Relaxed structures: MnFe3Co3

A uniaxial stress strained MnFe3Co3 along [010]. Positive strain is tensile. Indices refer to the conventional cell of the ordered crystal (Fmm2). The atoms and the rest of the lattice relaxed, so that the only stress is the imposed one.

MnFe3Co3 (Fmm2), -1.2% uniaxial strain along [010], spin-polarized, relaxed in r2SCAN:
{"group": "Fmm2", "cell": {"a": 2.872, "b": 4.011, "c": 28.143}, "sites": [["Co", "4a", 0, 0, 0.2882], ["Co", "4a", 0, 0, 0.4287], ["Co", "4a", 0, 0, 0.5698], ["Fe", "4a", 0, 0, 0.1403], ["Fe", "4a", 0, 0, 0.8581], ["Fe", "4a", 0, 0, 0.9993], ["Mn", "4a", 0, 0, 0.7156]]}

MnFe3Co3 (Fmm2), -1.2% uniaxial strain along [010], spin-polarized, relaxed in PBEsol:
{"group": "Fmm2", "cell": {"a": 2.78, "b": 3.929, "c": 27.683}, "sites": [["Co", "4a", 0, 0, 0.2858], ["Co", "4a", 0, 0, 0.4285], ["Co", "4a", 0, 0, 0.5714], ["Fe", "4a", 0, 0, 0], ["Fe", "4a", 0, 0, 0.1429], ["Fe", "4a", 0, 0, 0.8571], ["Mn", "4a", 0, 0, 0.7142]]}

MnFe3Co3 (Fmm2), +1.2% uniaxial strain along [010], spin-polarized, relaxed in r2SCAN:
{"group": "Fmm2", "cell": {"a": 2.844, "b": 4.108, "c": 28.141}, "sites": [["Co", "4a", 0, 0, 0.2885], ["Co", "4a", 0, 0, 0.4288], ["Co", "4a", 0, 0, 0.5696], ["Fe", "4a", 0, 0, 0.14], ["Fe", "4a", 0, 0, 0.8582], ["Fe", "4a", 0, 0, 0.9992], ["Mn", "4a", 0, 0, 0.7157]]}

MnFe3Co3 (Fmm2), +1.2% uniaxial strain along [010], spin-polarized, relaxed in PBEsol:
{"group": "Fmm2", "cell": {"a": 2.742, "b": 4.025, "c": 27.689}, "sites": [["Co", "4a", 0, 0, 0.2857], ["Co", "4a", 0, 0, 0.4285], ["Co", "4a", 0, 0, 0.5715], ["Fe", "4a", 0, 0, 0], ["Fe", "4a", 0, 0, 0.143], ["Fe", "4a", 0, 0, 0.8571], ["Mn", "4a", 0, 0, 0.7142]]}

MnFe3Co3 (Fmm2), +2.4% uniaxial strain along [010], spin-polarized, relaxed in r2SCAN:
{"group": "Fmm2", "cell": {"a": 2.832, "b": 4.157, "c": 28.133}, "sites": [["Co", "4a", 0, 0, 0.2886], ["Co", "4a", 0, 0, 0.4288], ["Co", "4a", 0, 0, 0.5696], ["Fe", "4a", 0, 0, 0.1398], ["Fe", "4a", 0, 0, 0.8583], ["Fe", "4a", 0, 0, 0.9992], ["Mn", "4a", 0, 0, 0.7157]]}

MnFe3Co3 (Fmm2), +2.4% uniaxial strain along [010], spin-polarized, relaxed in PBEsol:
{"group": "Fmm2", "cell": {"a": 2.726, "b": 4.072, "c": 27.693}, "sites": [["Co", "4a", 0, 0, 0.2857], ["Co", "4a", 0, 0, 0.4285], ["Co", "4a", 0, 0, 0.5715], ["Fe", "4a", 0, 0, 0.0001], ["Fe", "4a", 0, 0, 0.143], ["Fe", "4a", 0, 0, 0.8571], ["Mn", "4a", 0, 0, 0.7142]]}

MnFe3Co3 (Fmm2), +2.4% uniaxial strain along [010], other dimensions held, spin-polarized, relaxed in r2SCAN:
{"group": "Fmm2", "cell": {"a": 2.856, "b": 4.157, "c": 28.145}, "sites": [["Co", "4a", 0, 0, 0.2888], ["Co", "4a", 0, 0, 0.4288], ["Co", "4a", 0, 0, 0.5695], ["Fe", "4a", 0, 0, 0.1396], ["Fe", "4a", 0, 0, 0.8584], ["Fe", "4a", 0, 0, 0.9992], ["Mn", "4a", 0, 0, 0.7157]]}

MnFe3Co3 (Fmm2), +2.4% uniaxial strain along [010], other dimensions held, spin-polarized, relaxed in PBEsol:
{"group": "Fmm2", "cell": {"a": 2.76, "b": 4.072, "c": 27.685}, "sites": [["Co", "4a", 0, 0, 0.2857], ["Co", "4a", 0, 0, 0.4285], ["Co", "4a", 0, 0, 0.5715], ["Fe", "4a", 0, 0, 0], ["Fe", "4a", 0, 0, 0.143], ["Fe", "4a", 0, 0, 0.8571], ["Mn", "4a", 0, 0, 0.7142]]}
